Relaxed structures: ScAlN2

In ScAlN2 at 12 GPa, every Sc atom was replaced by Ga or Y. Each began in the structure of ScAlN2, and the atoms and the lattice relaxed at 12 GPa within its symmetry.

YAlN2 (R-3m), at 12 GPa, relaxed in PBEsol (VASP):
{"group": "R-3m", "cell": {"a": 3.135, "c": 15.062}, "sites": [["Al", "3b", 0, 0, 0.5], ["N", "6c", 0, 0, 0.2387], ["Y", "3a", 0, 0, 0]]}
